Rb2Ni3MnF12 (R-3m)

The starting structure is that of Cs2Cu3SnF12 (R-3m), with Cu replaced by Ni, Cs replaced by Rb, and Sn replaced by Mn.

VASP relaxed the atoms and the lattice in PBE+U, with PBE PAW potentials (F, Mn_pv, Ni_pv, Rb_sv), a 520 eV cutoff, Gaussian smearing of 0.05 eV, U = 3.9 eV on Mn d, U = 6.2 eV on Ni d and 4×4×4 k-points along the computed cell's own vectors. r2SCAN was run once at that geometry, with no U, from the same starting spins. The spins are collinear and spin–orbit coupling is left out, so no moment has an orbital part. An atom's moment is the part within a sphere round it, so the atoms' moments needn't add up to the cell's. In a test, such moments on V to Ni lay typically 0.2 to 0.4 μB from measured ordered moments. In a test, a search of spin orders like the one below ended with antiparallel spins for three in four known antiferromagnets, and with parallel ones for seven in eight ferromagnets.

Computing times, on virtual CPUs of a shared Intel Xeon server
Method | k-points | Work | Runs | Total CPU time
PBE+U (VASP) | 4×4×4 | 1 cell of 18 atoms, relaxed | 10 | 5.7 h
r2SCAN (VASP) | 4×4×4 | 1 cell of 18 atoms, fixed geometry | 1 | 84 min
A total includes any relaxation, mostly from another method's geometry, and further runs for band edges, spin states, other properties or references, whose cells and meshes can differ.

The PBE+U formation energy is against the pure elements, each relaxed by the same method but with no U on Mn or Ni. It includes the fitted corrections of Wang et al. (2021) that the Materials Project uses: −0.462 eV for each F, −1.668 eV for each Mn and −2.541 eV for each Ni. In a test on known compounds, such values lay typically 0.05 eV per atom from measured enthalpies, and over 0.18 in one case of ten. It doesn't show whether the crystal is stable against other compounds.

The crystal is trigonal (R-3m). Its 18-atom cell in JSON:
{"lattice_angstrom": [[3.6238, 2.0922, 6.0913], [-3.6238, 2.0922, 6.0913], [0.0, -4.1844, 6.0913]], "species": ["F", "F", "F", "F", "F", "F", "F", "F", "F", "F", "F", "F", "Mn", "Ni", "Ni", "Ni", "Rb", "Rb"], "fractional": [[0.5712, 0.1715, 0.1715], [0.1715, 0.1715, 0.5712], [0.1715, 0.5712, 0.1715], [0.4288, 0.8285, 0.8285], [0.8285, 0.8285, 0.4288], [0.8285, 0.4288, 0.8285], [0.2, 0.5654, 0.5654], [0.5654, 0.5654, 0.2], [0.5654, 0.2, 0.5654], [0.8, 0.4346, 0.4346], [0.4346, 0.4346, 0.8], [0.4346, 0.8, 0.4346], [0.5, 0.5, 0.5], [0.5, 0.5, 0.0], [0.5, 0.0, 0.5], [0.0, 0.5, 0.5], [0.1102, 0.1102, 0.1102], [0.8898, 0.8898, 0.8898]]}

Spin moments in μB, in the same order of atoms:
PBE+U: 0.04 0.04 0.04 0.04 0.04 0.04 0.01 0.01 0.01 0.01 0.01 0.01 3.08 1.84 1.84 1.84 0.00 0.00
r2SCAN: 0.07 0.07 0.07 0.07 0.07 0.07 0.04 0.04 0.04 0.04 0.04 0.04 2.97 1.74 1.74 1.74 0.00 0.00

Net spin moment of the 18-atom cell: PBE+U gives 9.00 μB, r2SCAN gives 9.00 μB
Formation energy: PBE+U gives −2.588 eV/atom
Volume: PBE+U gives 15.39 Å³ per atom

In PBE+U the state given has parallel spins, and a gap at the computed k-points. Its spins started with sizes of 5 μB on Mn and 1 μB on Ni. The crystal was first relaxed from a start with parallel spins, and two other patterns of signs were then tried at that geometry. The first state is the one given. The nearest other had antiparallel spins that don't cancel, with a net moment of 1.00 μB for this cell, and lay 8 meV per atom of Mn or Ni above it. So small a difference leaves the true order open. The relaxation kept the symmetry of the atoms and their starting spins. Any distortions of under 0.02 Å were then averaged out.